Orthorhombic CsHgNiF6 from first principles

The starting structure is that of CsZnVF6 (Imma), with V replaced by Ni, and Zn replaced by Hg.

Method
VASP relaxed the atoms and the lattice in PBE+U, with PBE PAW potentials (F, Ni_pv, Cs_sv, Hg), a 520 eV cutoff, Gaussian smearing of 0.05 eV, U = 6.2 eV on Ni d and 4×4×4 k-points along the computed cell's own vectors. r2SCAN was run once at that geometry, with no U, from the same starting spins. The spins are collinear and spin–orbit coupling is left out, so no moment has an orbital part. An atom's moment is the part within a sphere round it, so the atoms' moments needn't add up to the cell's. In a test, such moments on V to Ni lay typically 0.2 to 0.4 μB from measured ordered moments. In a test, a search of spin orders like the one below ended with antiparallel spins for three in four known antiferromagnets, and with parallel ones for seven in eight ferromagnets.

Computing times, on virtual CPUs of a shared Intel Xeon server
Method | k-points | Work | Runs | Total CPU time
PBE+U (VASP) | 4×4×4 | 1 cell of 18 atoms, relaxed | 18 | 32 h
r2SCAN (VASP) | 4×4×4 | 1 cell of 18 atoms, fixed geometry | 1 | 3.5 h
A total includes any relaxation, mostly from another method's geometry, and further runs for band edges, spin states, other properties or references, whose cells and meshes can differ.

The atoms moved far, or the cell changed much in shape, as it relaxed. So its bonds may not be those of the starting structure. The PBE+U formation energy is against the pure elements, each relaxed by the same method but with no U on Ni. It includes the fitted corrections of Wang et al. (2021) that the Materials Project uses: −0.462 eV for each F and −2.541 eV for each Ni. In a test on known compounds, such values lay typically 0.05 eV per atom from measured enthalpies, and over 0.18 in one case of ten. It doesn't show whether the crystal is stable against other compounds.

Results
Net spin moment of the 18-atom cell: PBE+U gives 0.00 μB, r2SCAN gives 0.00 μB
Formation energy: PBE+U gives −2.164 eV/atom
Volume: PBE+U gives 17.30 Å³ per atom

In PBE+U the state given has antiparallel spins that cancel, and a gap at the computed k-points. Its spins started with sizes of 3 μB on Ni. The crystal was first relaxed from a start with parallel spins, and one other pattern of signs was then tried at that geometry. That lay 44 meV per atom of Ni below the first state, so it was relaxed in its turn and is the one given. The first had parallel spins, with a net moment of 6.00 μB for this cell. An order that wasn't tried may lie lower. The same was done from low starting moments on Ni, which ended 0 meV per atom higher, with up to 1.1 μB on Ni. The relaxation kept the symmetry of the atoms and their starting spins. Any distortions of under 0.02 Å were then averaged out.

Structure
The crystal is orthorhombic (Imma). Its 18-atom cell in POSCAR format:
CsHgNiF6
1.0
-3.8753 3.853 5.2146
3.8753 -3.853 5.2146
3.8753 3.853 -5.2146
F Ni Cs Hg
12 2 2 2
Direct
0.7211 0.9711 0.75
0.3942 0.6442 0.75
0.8857 0.699 0.8412
0.3578 0.0445 0.6588
0.8857 0.0445 0.1867
0.3578 0.699 0.3133
0.2789 0.0289 0.25
0.6058 0.3558 0.25
0.1143 0.301 0.1588
0.6422 0.9555 0.3412
0.1143 0.9555 0.8133
0.6422 0.301 0.6867
0.5 0 0.5
0 0 0
0.9002 0.6502 0.25
0.0998 0.3498 0.75
0.5 0 0
0.5 0.5 0.5

Spin moments in μB, in the same order of atoms:
PBE+U: 0.00 0.00 −0.12 0.12 −0.12 0.12 0.00 0.00 −0.12 0.12 −0.12 0.12 2.29 −2.29 0.00 0.00 0.00 0.00
r2SCAN: 0.00 0.00 −0.14 0.14 −0.14 0.14 0.00 0.00 −0.14 0.14 −0.14 0.14 2.17 −2.17 0.00 0.00 0.00 0.00